RuWN2 (P3m1)

This crystal was built from NbWN2 (P3m1; itself made from WN by substitution) by replacing Nb by Ru.

Structure relaxed by PBE in the program VASP. Relaxed separately: the machine-learned potential SevenNet-l3i5.

Computing times, on virtual CPUs of a shared server
Method | k-points | One run
PBE (VASP) | 13×13×6 | 60 s on 1 CPU
SCAN (VASP) | 13×13×6 | 2.7 min on 1 CPU
SevenNet-l3i5 | n/a | under 1 s on 1 CPU
One run is the wall time to compute the 4-atom cell from scratch, at fixed geometry with those k-points, plus any analysis of its bands, orbitals and charges, which differs between methods.

The density of states is a broadened average over interpolated bands, and can be 20% or more from the value at the Fermi level itself. The Fermi velocity is from interpolated bands, which at times puts it 10 to 20% too low.

The crystal is trigonal (P3m1). Its primitive cell in fractional coordinates:
a, b, c = 2.879, 2.879, 6.43 Å; α, β, γ = 90°, 90°, 120°
N 0.3333 0.6667 0.034
N 0.6667 0.3333 0.5236
Ru 0.3333 0.6667 0.3498
W 0.6667 0.3333 0.8426

Property | Method and value
Formation energy (eV/atom) | PBE gives 0.174, SevenNet-l3i5 gives 0.042
Volume per atom (Å³) | PBE gives 11.54, SevenNet-l3i5 gives 11.94
Density of states at E_F (states/eV per atom) | PBE gives 0.60
Mean Fermi velocity (10⁵ m/s) | PBE gives 3.5

It has no band gap in PBE, and the states at the Fermi level are mainly Ru d and W d.

At 0 K, SevenNet-l3i5 finds it unstable against strain. In PBE it is unstable against its elements.